Na4AuCuP2 (C2/m)

The starting structure is that of Na2CuAs (Cmcm), with As replaced by P and half of the Cu replaced by Au in one ordered arrangement.

Method
Structure relaxed by PBE in the program VASP. Relaxed separately: the machine-learned potential SevenNet-0.

Computing times, on virtual CPUs of a shared server
Method | k-points | One run
PBE (VASP) | 5×5×5 | 3.5 min on 1 CPU
SevenNet-0 | n/a | under 1 s on 1 CPU
One run is the wall time to compute the 8-atom cell from scratch, at fixed geometry with those k-points, plus any analysis of its bands, orbitals and charges, which differs between methods.

The formation energy's elemental references include orthorhombic P.

Structure
The crystal is monoclinic (C2/m). Its primitive cell in POSCAR format:
Na4AuCuP2
1.0
0.0601 -4.3657 3.4683
0.0601 4.3657 3.4683
-5.5068 0 0.0046
Na P Cu Au
4 2 1 1
Direct
0.0326 0.6798 0.2501
0.9674 0.3202 0.7499
0.3202 0.9674 0.7499
0.6798 0.0326 0.2501
0.2289 0.2289 0.2691
0.7711 0.7711 0.7309
0.5 0.5 0.5
0.5 0.5 0

Stability
At 0 K, PBE finds no imaginary vibration at the zone centre.

Properties
Property | Method and value
Band gap (eV) | PBE gives 0.53
Formation energy (eV/atom) | PBE gives −0.445, SevenNet-0 gives −0.458
Volume per atom (Å³) | PBE gives 20.85, SevenNet-0 gives 20.88
Bulk modulus (GPa) | SevenNet-0 gives 37
Harmonic-mean hole mass (m_e) | PBE gives 0.47
Highest TO phonon at Γ (cm⁻¹) | PBE gives 339, SevenNet-0 gives 367

In PBE the gap is nearly direct; the valence edge is mainly P p and Cu d; the conduction edge is mainly Au p and Na s.